Au2HgGeSe4 (I-42m)

This crystal was modelled from Cu2HgGeSe4 (I-42m) by replacing Cu by Au.

Method
Structure relaxed by PBEsol in the program VASP. Relaxed separately: the machine-learned potential PET-OMat-S.

Computing times, on virtual CPUs of a shared server
Method | k-points | One run
PBEsol (VASP) | 7×7×7 | 2 min on 1 CPU
PET-OMat-S | n/a | under 1 s on 1 CPU
One run is the wall time to compute the 8-atom cell from scratch, at fixed geometry with those k-points, plus any analysis of its bands, orbitals and charges, which differs between methods.

Structure
data_Au2HgGeSe4
_symmetry_space_group_name_H-M 'I-42m'
_symmetry_Int_Tables_number 121
_cell_length_a 5.966
_cell_length_b 5.966
_cell_length_c 11.579
_cell_angle_alpha 90
_cell_angle_beta 90
_cell_angle_gamma 90
loop_
_atom_site_label
_atom_site_fract_x
_atom_site_fract_y
_atom_site_fract_z
Au1 0 0.5 0.25
Ge1 0 0 0.5
Se1 0.2694 0.2694 0.1259
Hg1 0 0 0

Hg has 4 Se at 2.70 Å; Ge has 4 Se at 2.43 Å; Au has 4 Se at 2.56 Å.

Properties
Method | Formation energy (eV/atom) | Volume per atom (Å³) | Highest TO phonon at Γ (cm⁻¹)
PBEsol | −0.069 | 25.76 | n/a
PET-OMat-S | −0.105 | 27.23 | 225

It has no band gap in PBEsol.

Stability
At 0 K, PBEsol in the program Quantum ESPRESSO finds a vibration that is very soft or unstable.